Relaxed structures: Pt3Zn

In Pt3Zn, a fraction x of the Zn atoms was replaced by Ga. Every composition used one cell of 8 atoms with 2 of these sites, and the atoms and the lattice relaxed.

Pt3Zn (Fmmm), relaxed in r2SCAN (our DFT code):
{"group": "Fmmm", "cell": {"a": 5.562, "b": 5.573, "c": 7.678}, "sites": [["Pt", "4a", 0, 0, 0], ["Pt", "8f", 0.25, 0.25, 0.25], ["Zn", "4b", 0, 0, 0.5]]}

Pt3Zn (Fmmm), relaxed in PBEsol (our DFT code):
{"group": "Fmmm", "cell": {"a": 5.538, "b": 5.546, "c": 7.625}, "sites": [["Pt", "4a", 0, 0, 0], ["Pt", "8f", 0.25, 0.25, 0.25], ["Zn", "4b", 0, 0, 0.5]]}

Pt3Zn (Fmmm), relaxed in LDA (VASP):
{"group": "Fmmm", "cell": {"a": 5.51, "b": 5.519, "c": 7.584}, "sites": [["Pt", "4a", 0, 0, 0], ["Pt", "8f", 0.25, 0.25, 0.25], ["Zn", "4b", 0, 0, 0.5]]}

Pt3Zn (Fmmm), relaxed in SCAN+rVV10 (VASP):
{"group": "Fmmm", "cell": {"a": 5.489, "b": 5.5, "c": 7.594}, "sites": [["Pt", "4a", 0, 0, 0], ["Pt", "8f", 0.25, 0.25, 0.25], ["Zn", "4b", 0, 0, 0.5]]}

Pt3Zn (Fmmm), relaxed in r2SCAN+SOC (our DFT code):
{"group": "Fmmm", "cell": {"a": 5.567, "b": 5.571, "c": 7.67}, "sites": [["Pt", "4a", 0, 0, 0], ["Pt", "8f", 0.25, 0.25, 0.25], ["Zn", "4b", 0, 0, 0.5]]}

Pt3Zn (Fmmm), relaxed in HSE06 (our DFT code):
{"group": "Fmmm", "cell": {"a": 5.577, "b": 5.579, "c": 7.644}, "sites": [["Pt", "4a", 0, 0, 0], ["Pt", "8f", 0.25, 0.25, 0.25], ["Zn", "4b", 0, 0, 0.5]]}

Pt6ZnGa (Cmmm), unstable to distortion according to a learned potential, relaxed in PBEsol (our DFT code):
{"group": "Cmmm", "cell": {"a": 5.582, "b": 7.569, "c": 5.586}, "sites": [["Ga", "2b", 0, 0.5, 0], ["Pt", "2a", 0, 0, 0], ["Pt", "2c", 0, 0.5, 0.5], ["Pt", "8m", 0.25, 0.25, 0.2496], ["Zn", "2d", 0, 0, 0.5]]}

Pt6ZnGa (Cmmm), unstable to distortion according to a learned potential, relaxed in LDA (VASP):
{"group": "Cmmm", "cell": {"a": 5.557, "b": 7.526, "c": 5.559}, "sites": [["Ga", "2b", 0, 0.5, 0], ["Pt", "2a", 0, 0, 0], ["Pt", "2c", 0, 0.5, 0.5], ["Pt", "8m", 0.25, 0.25, 0.2496], ["Zn", "2d", 0, 0, 0.5]]}

Pt6ZnGa (Cmmm), unstable to distortion according to a learned potential, relaxed in SCAN+rVV10 (VASP):
{"group": "Cmmm", "cell": {"a": 5.519, "b": 7.573, "c": 5.523}, "sites": [["Ga", "2b", 0, 0.5, 0], ["Pt", "2a", 0, 0, 0], ["Pt", "2c", 0, 0.5, 0.5], ["Pt", "8m", 0.25, 0.25, 0.249], ["Zn", "2d", 0, 0, 0.5]]}

Pt6ZnGa (Cmmm), unstable to distortion according to a learned potential, relaxed in r2SCAN+SOC (our DFT code):
{"group": "Cmmm", "cell": {"a": 5.607, "b": 7.609, "c": 5.611}, "sites": [["Ga", "2b", 0, 0.5, 0], ["Pt", "2a", 0, 0, 0], ["Pt", "2c", 0, 0.5, 0.5], ["Pt", "8m", 0.25, 0.25, 0.2496], ["Zn", "2d", 0, 0, 0.5]]}

Pt6ZnGa (Cmmm), unstable to distortion according to a learned potential, relaxed in HSE06 (our DFT code):
{"group": "Cmmm", "cell": {"a": 5.643, "b": 7.511, "c": 5.643}, "sites": [["Ga", "2b", 0, 0.5, 0], ["Pt", "2a", 0, 0, 0], ["Pt", "2c", 0, 0.5, 0.5], ["Pt", "8m", 0.25, 0.25, 0.2485], ["Zn", "2d", 0, 0, 0.5]]}

Pt3Ga (Fmmm), relaxed in r2SCAN (our DFT code):
{"group": "Fmmm", "cell": {"a": 5.643, "b": 5.651, "c": 7.561}, "sites": [["Ga", "4b", 0, 0, 0.5], ["Pt", "4a", 0, 0, 0], ["Pt", "8f", 0.25, 0.25, 0.25]]}

Pt3Ga (Fmmm), relaxed in PBEsol (our DFT code):
{"group": "Fmmm", "cell": {"a": 5.604, "b": 5.617, "c": 7.552}, "sites": [["Ga", "4b", 0, 0, 0.5], ["Pt", "4a", 0, 0, 0], ["Pt", "8f", 0.25, 0.25, 0.25]]}

Pt3Ga (Fmmm), relaxed in HSE06 (our DFT code):
{"group": "Fmmm", "cell": {"a": 5.683, "b": 5.686, "c": 7.436}, "sites": [["Ga", "4b", 0, 0, 0.5], ["Pt", "4a", 0, 0, 0], ["Pt", "8f", 0.25, 0.25, 0.25]]}
